Relaxed structures: ScSb3Se4Te2

A uniaxial stress strained a sheet of ScSb3Se4Te2 in its plane, at right angles to a shortest lattice vector. Positive strain is tensile. The atoms and the rest of the lattice relaxed, so that the only stress is the imposed one.

A sheet of ScSb3Se4Te2, relaxed in r2SCAN (VASP):
10
Lattice="7.1531 0 0 0 4.0646 0 0 0 19.9079" pbc="T T F"
Te 3.588 2.032 6.496
Te 0.051 0 6.55
Sb 4.825 0 8.152
Sb 1.196 2.032 8.449
Se 2.305 0 10.192
Se 6.17 2.032 10.244
Sc 0.12 0 11.864
Sb 3.606 2.032 12.087
Se 1.232 2.032 13.311
Se 4.918 0 13.383

A sheet of ScSb3Se4Te2, relaxed in PBEsol (VASP):
10
Lattice="7.0415 0 0 0 4.0224 0 0 0 19.9079" pbc="T T F"
Te 0.053 0 6.557
Te 3.536 2.011 6.551
Sb 4.754 0 8.265
Sb 1.199 2.011 8.415
Se 2.302 0 10.188
Se 6.019 2.011 10.232
Sc 0.104 0 11.849
Sb 3.565 2.011 12.04
Se 1.171 2.011 13.268
Se 4.87 0 13.363

A sheet of ScSb3Se4Te2, +1% uniaxial strain in its plane, at right angles to a shortest lattice vector, relaxed in r2SCAN (VASP):
10
Lattice="7.2246 0 0 0 4.0564 0 0 0 19.9079" pbc="T T F"
Te 3.613 2.028 6.509
Te 0.025 0 6.561
Sb 4.864 0 8.155
Sb 1.192 2.028 8.455
Se 2.318 0 10.187
Se 6.249 2.028 10.25
Sc 0.136 0 11.864
Sb 3.648 2.028 12.076
Se 1.272 2.028 13.305
Se 4.973 0 13.365

A sheet of ScSb3Se4Te2, +1% uniaxial strain in its plane, at right angles to a shortest lattice vector, relaxed in PBEsol (VASP):
10
Lattice="7.1122 0 0 0 4.0145 0 0 0 19.9079" pbc="T T F"
Te 0.028 0 6.57
Te 3.56 2.007 6.57
Sb 4.795 0 8.277
Sb 1.201 2.007 8.419
Se 2.318 0 10.184
Se 6.092 2.007 10.235
Sc 0.115 0 11.849
Sb 3.609 2.007 12.025
Se 4.925 0 13.343
Se 1.208 2.007 13.256

A sheet of ScSb3Se4Te2, +2% uniaxial strain in its plane, at right angles to a shortest lattice vector, relaxed in r2SCAN (VASP):
10
Lattice="7.2961 0 0 0 4.0497 0 0 0 19.9079" pbc="T T F"
Te 3.642 2.025 6.522
Te 0 0 6.573
Sb 4.905 0 8.159
Sb 1.189 2.025 8.463
Se 2.329 0 10.184
Se 6.331 2.025 10.257
Sc 0.152 0 11.863
Sb 3.687 2.025 12.064
Se 5.026 0 13.345
Se 1.31 2.025 13.297

A sheet of ScSb3Se4Te2, +2% uniaxial strain in its plane, at right angles to a shortest lattice vector, relaxed in PBEsol (VASP):
10
Lattice="7.1827 0 0 0 4.007 0 0 0 19.9079" pbc="T T F"
Te 0.001 0 6.583
Te 3.585 2.004 6.589
Sb 4.834 0 8.289
Sb 1.2 2.004 8.423
Se 2.332 0 10.179
Se 6.166 2.004 10.239
Sc 0.128 0 11.85
Sb 3.652 2.004 12.01
Se 1.248 2.004 13.244
Se 4.98 0 13.322

A sheet of ScSb3Se4Te2, +3% uniaxial strain in its plane, at right angles to a shortest lattice vector, relaxed in r2SCAN (VASP):
10
Lattice="7.3677 0 0 0 4.0434 0 0 0 19.9079" pbc="T T F"
Te 3.674 2.022 6.533
Te 7.343 0 6.586
Sb 4.945 0 8.159
Sb 1.184 2.022 8.471
Se 2.34 0 10.18
Se 6.415 2.022 10.264
Sc 0.169 0 11.862
Sb 3.724 2.022 12.055
Se 5.076 0 13.325
Se 1.348 2.022 13.292

A sheet of ScSb3Se4Te2, +3% uniaxial strain in its plane, at right angles to a shortest lattice vector, relaxed in PBEsol (VASP):
10
Lattice="7.2531 0 0 0 4.0004 0 0 0 19.9079" pbc="T T F"
Te 7.23 0 6.597
Te 3.612 2 6.608
Sb 4.876 0 8.299
Sb 1.2 2 8.428
Se 2.345 0 10.175
Se 6.242 2 10.242
Sc 0.14 0 11.849
Sb 3.693 2 11.996
Se 1.285 2 13.232
Se 5.033 0 13.301

A sheet of ScSb3Se4Te2, +3% uniaxial strain in its plane, at right angles to a shortest lattice vector, other dimensions held, relaxed in r2SCAN (VASP):
10
Lattice="7.3677 0 0 0 4.0646 0 0 0 19.9079" pbc="T T F"
Te 3.685 2.032 6.542
Te 7.351 0 6.593
Sb 4.952 0 8.165
Sb 1.189 2.032 8.474
Se 2.336 0 10.181
Se 6.416 2.032 10.263
Sc 0.163 0 11.862
Sb 3.718 2.032 12.048
Se 5.068 0 13.314
Se 1.341 2.032 13.285

A sheet of ScSb3Se4Te2, +3% uniaxial strain in its plane, at right angles to a shortest lattice vector, other dimensions held, relaxed in PBEsol (VASP):
10
Lattice="7.2531 0 0 0 4.0221 0 0 0 19.9079" pbc="T T F"
Te 7.237 0 6.606
Te 3.622 2.011 6.618
Sb 4.881 0 8.306
Sb 1.205 2.011 8.432
Se 2.342 0 10.176
Se 6.242 2.011 10.242
Sc 0.136 0 11.847
Sb 3.688 2.011 11.988
Se 1.278 2.011 13.223
Se 5.025 0 13.289
